Crystal record: Na3Br2Cl (Cmcm)

This crystal was built from CsI (P63/mmc) by replacing I by Cl, then replacing 66.7% of the Cl by Br in an ordered pattern, then replacing Cs by Na.

How was it computed?
We optimised the atoms and lattice with plane-wave r2SCAN in our DFT code, keeping the symmetry. We then ran the hybrid HSE06 (VASP) on the result. For comparison we relaxed it with PBEsol (our DFT code).

Computing times, on virtual CPUs of a shared AMD EPYC server
Method | k-points | One run
r2SCAN (our DFT code) | 4×4×4 | 50 s on 1 CPU
PBEsol (our DFT code) | 4×4×4 | 27 s on 1 CPU
r2SCAN+D3(BJ) (GPAW) | 4×4×4 | not given
TASK (GPAW) | 4×4×4 | not given
HSE06 (VASP) | 3×3×2 | not given
DD-r2SCANH (VASP) | 3×3×2 | not given
One run is the wall time to compute the 12-atom cell from scratch, at fixed geometry with those k-points, plus any analysis of its bands, orbitals and charges, which differs between methods. One run of DD-r2SCANH (VASP) leaves out the run for its permittivity.

The formation energy's elemental references include the Br2 molecule.

What does the calculation predict?
Band gap (eV): r2SCAN gives 5.12, HSE06 gives 5.60, PBEsol gives 4.20
Formation energy (eV/atom): r2SCAN gives −1.934, PBEsol gives −1.708
Volume per atom (Å³): r2SCAN gives 24.97, PBEsol gives 24.75
Mean static permittivity: r2SCAN gives 6.1, PBEsol gives 6.6
Bulk modulus (GPa): PBEsol gives 23

In r2SCAN the gap is direct; the valence edge is mainly Br p. TASK in the program GPAW disagrees on the band gap, giving 7.76 eV. The hybrid DD-r2SCANH in the program VASP disagrees on the band gap, giving 7.60 eV.

What is known of its stability?
At 0 K, r2SCAN finds no imaginary vibration at the zone centre.

Where are the atoms?
The crystal is orthorhombic (Cmcm). Its primitive cell in extended XYZ format, in Å:
12
Lattice="0 7.031 0 -6.0937 -3.5155 0 0 0 6.9925" pbc="T T T"
Br -0.011 2.352 1.748
Br -2.02 -1.164 1.748
Br -2.02 1.164 5.244
Br -0.011 4.679 5.244
Cl -4.062 2.347 1.748
Cl -4.062 4.684 5.244
Na -5.98 3.516 0
Na -4.062 0 0
Na -2.145 3.516 0
Na -5.98 3.516 3.496
Na -4.062 0 3.496
Na -2.145 3.516 3.496